DyGa2 (Fd-3m)

This crystal was built from DyAl2 (Fd-3m) by replacing Al by Ga.

How was it computed?
PBE: plane-wave DFT (VASP), gave the structure
PET-OMat-S: machine-learned potential, relaxed for itself

Computing times, on virtual CPUs of a shared server
Method | k-points | One run
PBE (VASP) | 9×9×9 | 6.3 min on 16 CPUs
PET-OMat-S | n/a | under 1 s on 1 CPU
One run is the wall time to compute the 6-atom cell from scratch, at fixed geometry with those k-points, plus any analysis of its bands, orbitals and charges, which differs between methods.

The density of states is a broadened average over interpolated bands, and can be 20% or more from the value at the Fermi level itself. PBE: Without U the 4f levels lie too near the Fermi level. Bulk DyGa2 was computed with parallel spins. At its relaxed geometry under PBE, one antiparallel start ends about 315 meV per magnetic atom lower, so the moment, gap and stability given are not the ground state's.

Where are the atoms?
{"space_group": "Fd-3m (No. 227, origin choice 1)", "abc_angstrom": [7.806, 7.806, 7.806], "angles": [90, 90, 90], "sites": [["Ga", "16c", 0.125, 0.125, 0.125], ["Dy", "8b", 0, 0, 0.5]]}

What does the calculation predict?
Property | PBE | PET-OMat-S
Formation energy (eV/atom) | −0.421 | −0.563
Spin moment per atom (μB) | 1.59 | n/a
Volume per atom (Å³) | 19.82 | 19.74
Bulk modulus (GPa) | n/a | 73
Density of states at E_F (states/eV per atom) | 4.88 | n/a

It has no band gap in PBE, and the states at the Fermi level are mainly Dy f.

What is known of its stability?
At 0 K, PET-OMat-S finds no imaginary vibration in a supercell of 48 atoms.